Crystal record: CaLu2O4 (Fd-3m)

The starting structure is a calculated one from the Open Quantum Materials Database.

We optimised the atoms and lattice with plane-wave r2SCAN in our DFT code, keeping the symmetry. We then ran the hybrid HSE06 (VASP) on the result. For comparison we relaxed it with PBEsol (our DFT code).

Computing times, on virtual CPUs of a shared AMD EPYC server
Method | k-points | One run
r2SCAN (our DFT code) | 5×5×5 | 38 s on 1 CPU
PBEsol (our DFT code) | 5×5×5 | 14 s on 1 CPU
mBJ (VASP) | 5×5×5 | not given
TASK (VASP) | 5×5×5 | not given
DD-RSH-CAM (our DFT code) | 3×3×3 | 76 s on 2 CPUs
HSE06 (VASP) | 3×3×3 | not given
HSE06+BSE (VASP) | 4×4×4 | not given
One run is the wall time to compute the 14-atom cell from scratch, at fixed geometry with those k-points, plus any analysis of its bands, orbitals and charges, which differs between methods. One run of DD-RSH-CAM (our DFT code) leaves out the run for its permittivity. The time of a method with +BSE in its name includes its semilocal bands and screening, but not the run whose gap it borrows.

For the thermal conductivity, force constants were fitted to randomly displaced supercells, with k-meshes of their own, for the phonons' Boltzmann equation with three-phonon, four-phonon and isotope scattering. The crystal is perfect, ordered and at its 0 K volume, and conduction and scattering by electrons are left out. With r2SCAN or PBEsol, half of about 90 measured crystals came within a fifth and nine in ten within a factor of 2, not counting the softest and most anharmonic, for which no value is given. Heat that tunnels between modes is added, by Wigner's formula. A learned potential lacks long-range dipole forces, and is typically 10 to 25% from DFT.

{"space_group": "Fd-3m (No. 227, origin choice 1)", "abc_angstrom": [9.426, 9.426, 9.426], "angles": [90, 90, 90], "sites": [["O", "32e", 0.1112, 0.1112, 0.3888], ["Ca", "8a", 0, 0, 0], ["Lu", "16d", 0.125, 0.125, 0.625]]}

Property | r2SCAN | HSE06 | PBEsol
Band gap (eV) | 4.24 | 5.45 | 3.65
Formation energy (eV/atom) | −3.648 | n/a | −3.419
Volume per atom (Å³) | 14.95 | n/a | 14.74
Mean lattice thermal conductivity at 300 K (W/(m K)) | 14.7 | n/a | 13.6
Mean static permittivity | n/a | n/a | 14.0

In r2SCAN the gap is nearly direct; the valence edge is mainly O p and Lu f. The hybrid DD-RSH-CAM in our DFT code disagrees on the band gap, giving 7.12 eV. Excitons were added by the Bethe-Salpeter equation (HSE06+BSE, in VASP), on r2SCAN bands moved rigidly to the gap of HSE06. The equation's k-mesh and limited bands can put its refractive index 5% off, or 10% near the absorption edge. HSE06's gap is often 1 to 3 eV too narrow in a wide-gap crystal, and about 1 eV in a thin film, which puts the excitons too low by as much, and an index up to 15% too high. In HSE06+BSE, the mean refractive index at 589 nm is 1.94.

At 0 K, r2SCAN finds no imaginary vibration at the zone centre.